Crystal record: ErAl2 (P6/mmm)

This crystal was modelled from YB2 (P6/mmm) by replacing B by Al, then replacing Y by Er.

VASP relaxed the cell in PBEsol, with PBE PAW potentials (Al, Er), a 500 eV cutoff, Gaussian smearing of 0.1 eV. That geometry also served for the hybrid HSE06 (our DFT code).

Computing times, on virtual CPUs of a shared AMD EPYC server
Method | k-points | One run
PBEsol (VASP) | 10×10×11 | not given
r2SCAN (our DFT code) | 10×10×11 | 36 s on 1 CPU
HSE06 (our DFT code) | 8×8×9 | 96 s on 4 CPUs
One run is the wall time to compute the 3-atom cell from scratch, at fixed geometry with those k-points, plus any analysis of its bands, orbitals and charges, which differs between methods.

PBEsol: Without U the 4f levels lie too near the Fermi level. HSE06: An open 4f shell can settle in one of several states, which need not be the lowest. HSE06 tends to make a metal's bands too wide and its moments too large, so a GGA is often nearer to measurement. The density of states is a broadened average over interpolated bands, and can be 20% or more from the value at the Fermi level itself. The spins were started parallel, and another order may lie lower. A review of the runs doubts the formation energy and density of states from PBEsol (VASP), as the run may have ended in a false, metastable or unconverged electronic or spin state.

Method | Formation energy (eV/atom) | Spin moment per atom (μB) | Volume per atom (Å³) | Density of states at E_F (states/eV per atom)
PBEsol | −0.429 | 0.82 | 20.25 | 3.23
HSE06 | n/a | 1.01 | n/a | 0.31

It has no band gap in PBEsol, and the states at the Fermi level are mainly Er f. It has none in HSE06 either. In our DFT code, PBEsol gives a formation energy of −0.478 eV/atom and a density of states at E_F of 1.95 states/eV per atom. With 13×13×14 k-points in place of 10×10×11, PBEsol gives a formation energy of −0.474 eV/atom and a density of states at E_F of 1.96 states/eV per atom. All-electron PBEsol in the program FLEUR disagrees on the density of states at E_F, giving 5.73 states/eV per atom.

A sample of this composition has been made, with a cell that fits Fd-3m (quoted by Gießelmann et al., 2023).

At 0 K, r2SCAN in our DFT code finds no imaginary vibration at the zone centre.

The crystal is hexagonal (P6/mmm). Its primitive cell in POSCAR format:
ErAl2
1.0
-2.2771 3.944 0
-2.2771 -3.944 0
0 0 3.3818
Al Er
2 1
Direct
0.3333 0.6667 0.5
0.6667 0.3333 0.5
0 0 0